Relaxed structures: MgZnO2

Films of MgZnO2 with (100) faces were cut to different thicknesses. Each has the bulk's composition, and bare surfaces. Indices refer to the conventional cell of the ordered crystal (Pna21). On the hexagonal axes of the simpler crystal in which Mg and Zn aren't told apart, (100) is of the type {10-10}. The in-plane lattice was held at the bulk's, and all atoms relaxed.

MgZnO2 (Pna21), relaxed in r2SCAN (VASP):
{"group": "Pna2_1", "cell": {"a": 5.646, "b": 6.498, "c": 5.156}, "sites": [["Mg", "4a", 0.0861, 0.125, 0.0005], ["O", "4a", 0.0825, 0.1226, 0.6177], ["O", "4a", 0.0831, 0.6273, 0.6143], ["Zn", "4a", 0.0825, 0.6251, 0.0009]]}

MgZnO2 (Pna21), relaxed in PBEsol (VASP):
{"group": "Pna2_1", "cell": {"a": 5.654, "b": 6.498, "c": 5.164}, "sites": [["Mg", "4a", 0.0873, 0.1249, 0.0006], ["O", "4a", 0.0817, 0.6266, 0.6154], ["O", "4a", 0.083, 0.1232, 0.617], ["Zn", "4a", 0.0829, 0.6252, 0.0004]]}

The (100) surface of MgZnO2 (Pna21), 5.7 Å film, relaxed in r2SCAN (VASP):
16
Lattice="6.4984 0 0 0 5.1561 0 0 0 16.8134" pbc="T T F"
O 5.686 4.512 6.542
O 2.451 4.517 6.561
Mg 2.423 2.656 6.754
Zn 5.681 2.7 6.952
Zn 0.816 5.137 7.281
Mg 4.072 5.14 7.326
O 0.832 1.946 7.537
O 4.033 1.922 7.455
O 4.081 4.524 9.277
O 0.784 4.5 9.358
Mg 0.822 2.562 9.487
Zn 4.065 2.559 9.533
Zn 2.432 0.122 9.862
Mg 5.673 0.078 10.059
O 2.437 1.934 10.271
O 5.7 1.939 10.252

The (100) surface of MgZnO2 (Pna21), 5.7 Å film, relaxed in PBEsol (VASP):
16
Lattice="6.4979 0 0 0 5.1639 0 0 0 16.8134" pbc="T T F"
O 2.446 4.531 6.544
O 5.697 4.515 6.531
Mg 2.415 2.664 6.757
Zn 5.681 2.713 6.975
Zn 0.819 5.14 7.291
Mg 4.075 5.146 7.316
O 0.826 1.939 7.545
O 4.033 1.924 7.454
O 4.075 4.521 9.269
O 0.784 4.506 9.36
Mg 0.826 2.564 9.497
Zn 4.068 2.558 9.523
Zn 2.432 0.131 9.838
Mg 5.664 0.082 10.057
O 2.448 1.933 10.282
O 5.695 1.949 10.27

The (100) surface of MgZnO2 (Pna21), 8.5 Å film, relaxed in r2SCAN (VASP):
24
Lattice="6.4984 0 0 0 5.1561 0 0 0 19.6401" pbc="T T F"
O 2.441 4.53 6.549
O 5.667 4.542 6.584
Mg 2.412 2.664 6.693
Zn 5.675 2.718 6.916
Zn 0.82 5.12 7.362
Mg 4.039 5.143 7.394
O 4.016 1.944 7.464
O 0.826 1.96 7.507
O 4.063 4.542 9.308
Mg 0.826 2.553 9.414
Zn 4.056 2.561 9.421
O 0.804 4.519 9.36
Zn 2.442 5.139 10.219
Mg 5.672 5.131 10.227
O 5.694 1.941 10.28
O 2.435 1.964 10.332
O 5.672 4.538 12.133
Mg 2.459 2.564 12.246
O 2.482 4.522 12.176
Zn 5.678 2.542 12.278
Zn 0.824 0.14 12.724
Mg 4.086 0.086 12.947
O 0.832 1.964 13.057
O 4.057 1.952 13.091

The (100) surface of MgZnO2 (Pna21), 8.5 Å film, relaxed in PBEsol (VASP):
24
Lattice="6.4979 0 0 0 5.1639 0 0 0 19.6401" pbc="T T F"
O 2.441 4.546 6.528
O 5.676 4.55 6.573
Mg 2.406 2.674 6.691
Zn 5.674 2.736 6.933
Zn 0.828 5.121 7.364
Mg 4.041 5.151 7.39
O 4.016 1.95 7.463
O 0.819 1.951 7.503
O 4.058 4.54 9.307
Mg 0.827 2.551 9.413
Zn 4.053 2.564 9.42
O 0.812 4.525 9.355
Zn 2.445 5.146 10.22
Mg 5.671 5.133 10.227
O 5.686 1.943 10.285
O 2.44 1.958 10.333
O 5.679 4.533 12.137
O 2.482 4.532 12.177
Zn 5.67 2.539 12.276
Mg 2.456 2.569 12.25
Zn 0.824 0.154 12.707
Mg 4.092 0.092 12.95
O 0.822 1.968 13.068
O 4.057 1.965 13.112

The (100) surface of MgZnO2 (Pna21), 11.3 Å film, relaxed in r2SCAN (VASP):
32
Lattice="6.4984 0 0 0 5.1561 0 0 0 22.4669" pbc="T T F"
O 2.45 4.536 6.561
O 5.671 4.552 6.589
Mg 2.421 2.668 6.685
Zn 5.681 2.724 6.899
Zn 0.827 5.119 7.386
Mg 4.046 5.146 7.416
O 0.831 1.965 7.494
O 4.025 1.952 7.468
O 4.073 4.554 9.334
Mg 0.833 2.562 9.39
Zn 4.055 2.576 9.409
O 0.808 4.526 9.361
O 2.434 1.967 10.322
O 5.703 1.952 10.283
Zn 2.438 5.128 10.272
Mg 5.691 5.133 10.268
O 5.683 4.546 12.145
Mg 2.442 2.555 12.199
Zn 5.687 2.55 12.195
O 2.454 4.53 12.184
O 4.058 1.948 13.106
O 0.824 1.976 13.133
Mg 4.082 5.14 13.077
Zn 0.806 5.154 13.058
O 0.776 4.53 14.999
O 4.08 4.543 14.973
Zn 4.076 2.541 15.081
Mg 0.797 2.568 15.051
Zn 2.432 0.146 15.568
Mg 5.671 0.09 15.782
O 2.422 1.974 15.878
O 5.699 1.958 15.905

The (100) surface of MgZnO2 (Pna21), 11.3 Å film, relaxed in PBEsol (VASP):
32
Lattice="6.4979 0 0 0 5.1639 0 0 0 22.4669" pbc="T T F"
O 2.452 4.553 6.537
O 5.675 4.563 6.569
Mg 2.416 2.679 6.682
Zn 5.677 2.747 6.913
Zn 0.832 5.122 7.365
Mg 4.048 5.156 7.414
O 0.822 1.958 7.482
O 4.025 1.959 7.468
O 0.812 4.533 9.345
O 4.07 4.555 9.333
Mg 0.832 2.561 9.384
Zn 4.055 2.581 9.409
O 2.439 1.959 10.317
O 5.698 1.955 10.29
Zn 2.436 5.13 10.265
Mg 5.693 5.136 10.27
Zn 5.685 2.548 12.202
Mg 2.444 2.554 12.197
O 2.449 4.537 12.177
O 5.688 4.541 12.15
O 0.821 1.973 13.134
O 4.061 1.951 13.121
Mg 4.081 5.143 13.083
Zn 0.806 5.163 13.058
O 0.776 4.541 14.999
O 4.071 4.54 14.984
Zn 4.081 2.54 15.102
Mg 0.799 2.574 15.053
Zn 2.428 0.165 15.554
Mg 5.665 0.097 15.785
O 2.426 1.981 15.898
O 5.701 1.971 15.93

The (100) surface of MgZnO2 (Pna21), 14.1 Å film, relaxed in r2SCAN (VASP):
40
Lattice="6.4984 0 0 0 5.1561 0 0 0 25.2936" pbc="T T F"
O 2.451 4.538 6.568
O 5.668 4.559 6.583
Mg 2.421 2.67 6.69
Zn 5.68 2.734 6.9
Zn 0.824 5.123 7.378
Mg 4.047 5.15 7.421
O 0.827 1.968 7.493
O 4.026 1.955 7.468
O 4.076 4.558 9.336
Mg 0.826 2.565 9.389
Zn 4.056 2.58 9.406
O 0.799 4.529 9.361
O 2.432 1.969 10.313
O 5.7 1.955 10.294
Zn 2.434 5.127 10.269
Mg 5.688 5.135 10.287
Mg 2.438 2.561 12.181
Zn 5.686 2.563 12.196
O 2.451 4.532 12.175
O 5.672 4.553 12.166
O 0.826 1.975 13.128
O 4.047 1.954 13.118
Zn 0.813 5.141 13.098
Mg 4.061 5.139 13.113
Zn 4.065 2.549 15.025
Mg 0.81 2.557 15.007
O 0.799 4.534 15
O 4.066 4.547 14.981
Zn 2.442 0.002 15.888
O 5.699 1.951 15.933
Mg 5.672 5.143 15.905
O 2.423 1.98 15.957
O 2.472 4.534 17.825
O 5.671 4.546 17.8
Zn 5.675 2.545 17.916
Mg 2.451 2.572 17.873
Zn 0.819 0.156 18.394
Mg 4.078 0.092 18.604
O 0.83 1.981 18.71
O 4.047 1.96 18.726

The (100) surface of MgZnO2 (Pna21), 14.1 Å film, relaxed in PBEsol (VASP):
40
Lattice="6.4979 0 0 0 5.1639 0 0 0 25.2936" pbc="T T F"
O 2.45 4.556 6.542
O 5.673 4.568 6.562
Mg 2.415 2.682 6.681
Zn 5.676 2.751 6.901
Zn 0.827 5.126 7.367
Mg 4.049 5.16 7.414
O 0.817 1.962 7.477
O 4.026 1.963 7.463
O 0.803 4.538 9.348
O 4.072 4.561 9.333
Mg 0.825 2.565 9.378
Zn 4.055 2.587 9.4
O 2.436 1.963 10.302
O 5.693 1.961 10.294
Zn 2.432 5.131 10.262
Mg 5.689 5.14 10.287
Mg 2.438 2.562 12.175
Zn 5.684 2.564 12.194
O 2.447 4.542 12.168
O 5.676 4.552 12.171
O 0.821 1.97 13.123
O 4.051 1.96 13.126
Zn 0.814 5.146 13.099
Mg 4.06 5.144 13.119
Zn 4.065 2.549 15.032
Mg 0.809 2.558 15.006
O 0.805 4.543 14.999
O 4.061 4.545 14.991
Zn 2.443 0.005 15.893
O 5.695 1.956 15.946
Mg 5.673 5.147 15.916
O 2.426 1.979 15.961
O 2.471 4.545 17.831
O 5.68 4.544 17.816
Zn 5.671 2.544 17.927
Mg 2.449 2.578 17.879
Zn 0.822 0.169 18.392
Mg 4.083 0.1 18.613
O 0.825 1.986 18.732
O 4.048 1.974 18.751
